Trigonal Al3Nb3N8 from first principles

Al3Nb3N8 was modelled from Al3V3N8 (R-3m; itself made from Ge3N4 by substitution) by replacing V by Nb.

The geometry is from PBE (VASP, 520 eV cutoff) under symmetry constraints. Values from the machine-learned potential PET-OMAD-S follow a separate relaxation.

Computing times, on virtual CPUs of a shared server
Method | k-points | One run
PBE (VASP) | 6×6×6 | 4 min on 2 CPUs
PET-OMAD-S | n/a | under 1 s on 1 CPU
One run is the wall time to compute the 14-atom cell from scratch, at fixed geometry with those k-points, plus any analysis of its bands, orbitals and charges, which differs between methods.

data_Al3Nb3N8
_symmetry_space_group_name_H-M 'R-3m'
_symmetry_Int_Tables_number 166
_cell_length_a 6.013
_cell_length_b 6.013
_cell_length_c 14.751
_cell_angle_alpha 90
_cell_angle_beta 90
_cell_angle_gamma 120
loop_
_atom_site_label
_atom_site_fract_x
_atom_site_fract_y
_atom_site_fract_z
N1 0.1578 0.3157 0.0866
N2 0 0 0.2389
Al1 0 0.5 0.5
Nb1 0 0 0
Nb2 0 0 0.3725

Al has 6 N at 2.04 to 2.06 Å.

At 0 K, PET-OMAD-S finds no imaginary vibration at the zone centre.

Property | PBE | PET-OMAD-S
Band gap (eV) | 0.86 | n/a
Formation energy (eV/atom) | −0.944 | −1.066
Volume per atom (Å³) | 11.00 | 10.78
Bulk modulus (GPa) | n/a | 216
Harmonic-mean electron mass (m_e) | 0.410 | n/a
Harmonic-mean hole mass (m_e) | 0.61 | n/a

In PBE the gap is indirect; the valence edge is mainly N p; the conduction edge is mainly Nb d.